Relaxed structures: Pt3PdSi4

One point defect at a time was put into Pt3PdSi4: Si vacancy (site 1 of 4); Si vacancy (site 2 of 4); Pd vacancy. The perfect cell has 32 atoms. Its lattice was held, and the atoms relaxed.

A neutral Si vacancy (site 1 of 4) in Pt3PdSi4 (Pm), 32-atom cell, relaxed in PBE (VASP):
31
Lattice="-5.642 0 -6.0259 5.6525 0 -6.0359 5.6472 -7.1852 -0.005" pbc="T T T"
Pt 2.869 -5.355 -10.227
Pt 2.782 -1.802 -10.158
Si 1.042 -3.587 -9.539
Si 1.054 0 -9.538
Si 4.618 -5.419 -8.531
Si -1.029 -1.767 -8.527
Pd -2.868 0 -7.93
Pd 2.866 0 -7.865
Pd 2.809 -3.615 -7.843
Pt 0.021 0 -7.276
Pt -0.014 -3.584 -7.238
Pt 5.633 -3.601 -7.243
Si 1.882 -5.468 -6.457
Si 7.423 -5.398 -6.523
Si 1.775 -1.787 -6.518
Si -3.765 -1.717 -6.452
Si 3.844 -3.668 -5.533
Si -1.803 -3.518 -5.529
Si 3.858 0 -5.546
Pt 0.015 -5.391 -4.873
Pt 5.651 -5.342 -4.861
Pt 0.004 -1.843 -4.856
Pt 5.662 -1.795 -4.878
Pt 2.864 -1.83 -4.197
Pt 2.776 -5.383 -4.127
Si 0.983 0 -3.57
Si 1.037 -3.598 -3.508
Si 4.652 -5.394 -2.575
Si -0.995 -1.791 -2.57
Pd 2.804 -3.57 -1.812
Pt 0.001 0 -1.2

A neutral Si vacancy (site 2 of 4) in Pt3PdSi4 (Pm), 32-atom cell, relaxed in PBE (VASP):
31
Lattice="-5.642 0 -6.0259 5.6525 0 -6.0359 5.6472 -7.1852 -0.005" pbc="T T T"
Pt 2.901 -5.389 -10.162
Pt 2.859 -1.812 -10.222
Si 1.062 -3.625 -9.572
Si 6.668 -7.183 -9.503
Si -1.003 -1.809 -8.56
Si 4.644 -1.783 -8.565
Si 4.68 -5.389 -8.509
Pd 2.792 -3.556 -7.852
Pd 2.865 -0.017 -7.907
Pd -2.855 -0.037 -7.847
Pt -0.016 -3.599 -7.214
Pt 5.624 -3.549 -7.234
Pt -0.023 -0.044 -7.229
Si 1.786 -5.389 -6.514
Si 1.794 -1.719 -6.522
Si 9.414 -7.121 -5.593
Si -1.881 -3.657 -5.583
Si 3.858 -7.172 -5.538
Si 3.858 -3.606 -5.538
Pt 0.011 -5.389 -4.852
Pt 0.021 -1.782 -4.852
Pt 5.668 -1.81 -4.857
Pt 5.691 -5.389 -4.839
Pt 2.813 -5.389 -4.169
Pt 2.854 -1.781 -4.191
Si 6.704 -7.153 -3.546
Si 1.016 -3.595 -3.468
Si 4.644 -5.389 -2.559
Pd 2.859 -3.575 -1.876
Pt 5.626 -7.178 -1.188
Si 1.789 -1.874 -0.491

A neutral Pd vacancy in Pt3PdSi4 (Pm), 32-atom cell, relaxed in PBE (VASP):
31
Lattice="-5.642 0 -6.0259 5.6525 0 -6.0359 5.6472 -7.1852 -0.005" pbc="T T T"
Pt 2.853 -1.721 -10.189
Pt 2.844 -5.365 -10.125
Si 1.03 -3.59 -9.55
Si 1.123 0 -9.485
Si 4.662 -5.374 -8.571
Si -0.985 -1.811 -8.566
Si 4.611 -1.765 -8.541
Pd 2.793 -3.453 -7.843
Pd -2.829 0 -7.823
Pt 0.035 0 -7.261
Pt -0.027 -3.619 -7.242
Pt 5.62 -3.566 -7.247
Si 7.516 -5.598 -6.55
Si 1.798 -5.34 -6.52
Si 1.868 -1.587 -6.545
Si 3.686 0 -5.738
Si -1.803 -3.587 -5.516
Si 3.845 -3.598 -5.521
Si -1.783 0 -5.55
Pt 0.003 -5.397 -4.866
Pt 5.69 -5.396 -4.891
Pt 0.042 -1.789 -4.886
Pt 5.65 -1.788 -4.871
Pt 2.847 -5.464 -4.158
Pt 2.839 -1.82 -4.094
Si 1.025 -3.595 -3.519
Si 1.041 0 -3.488
Si 4.606 -5.42 -2.51
Pd 2.788 -3.732 -1.812
Pt -0.065 0 -1.208
Si 1.793 -1.846 -0.489
